Computed properties of C2H4N2NiSe4 (P21/c)

This crystal was derived from C2H4N2NiS4 (P21/c) by replacing S by Se.

We optimised the atoms and lattice with plane-wave rVV10 in our DFT code, keeping the symmetry. We then ran the hybrid HSE06 (our DFT code) and LDA+U (VASP; U = 6.2 eV on Ni d) on the result.

Computing times, on virtual CPUs of a shared AMD EPYC server
Method | k-points | One run
rVV10 (our DFT code) | 4×2×3 | 1.8 min on 4 CPUs
LDA+U (VASP) | 4×2×3 | not given
r2SCAN+rVV10 (VASP) | 4×2×3 | not given
HISS (our DFT code) | 3×2×2 | 4 min on 8 CPUs
HSE06 (our DFT code) | 3×2×2 | 2.3 min on 8 CPUs
One run is the wall time to compute the 52-atom cell from scratch, at fixed geometry with those k-points, plus any analysis of its bands, orbitals and charges, which differs between methods. Semilocal runs correct the energies, forces and stresses of HISS (our DFT code) and HSE06 (our DFT code) for a coarse k-mesh, and a single run's time leaves them out.

The cell's proportions changed by 22% as it relaxed. The properties listed below are for a state with no moment on Ni. The formation energy's elemental references include diamond-cubic C. The HSE06 k-mesh is coarse, which can put its gap about 0.05 eV off.

Monoclinic, P21/c (No. 14), with a = 8.076 Å, b = 12.037 Å, c = 11.530 Å, β = 129.8°
H 4e (0.351, 0.2472, 0.4650), 4e (0.746, 0.4843, 0.0525), 4e (0.195, 0.5997, 0.0406), 4e (0.419, 0.3189, 0.3686)
C 4e (0.449, 0.4903, 0.1762), 4e (0.142, 0.2263, 0.2351)
N 4e (0.290, 0.5373, 0.0476), 4e (0.313, 0.2668, 0.3638)
Se 4e (0.065, 0.6297, 0.2897), 4e (0.061, 0.2522, 0.0427), 4e (0.468, 0.0214, 0.1322), 4e (0.633, 0.3772, 0.2010)
Ni 4e (0.209, 0.8804, 0.0435)

At 0 K, rVV10 finds a vibration that is very soft or unstable.

Property | Method and value
Band gap (eV) | rVV10 gives 0.90, HSE06 gives 2.63, LDA+U gives 1.65
Formation energy (eV/atom) | rVV10 gives 0.013
Volume per atom (Å³) | rVV10 gives 16.55
Harmonic-mean electron mass (m_e) | rVV10 gives 2.212, LDA+U gives 2.310

In rVV10 the gap is nearly direct; the valence edge is mainly Ni d and Se p; the conduction edge is mainly Se p and Ni d. Local-orbital LDA in the program SIESTA has no result, as it relaxes the parent to another structure. Local-orbital LDA in the program CP2K has no result, as it relaxes the parent to another structure.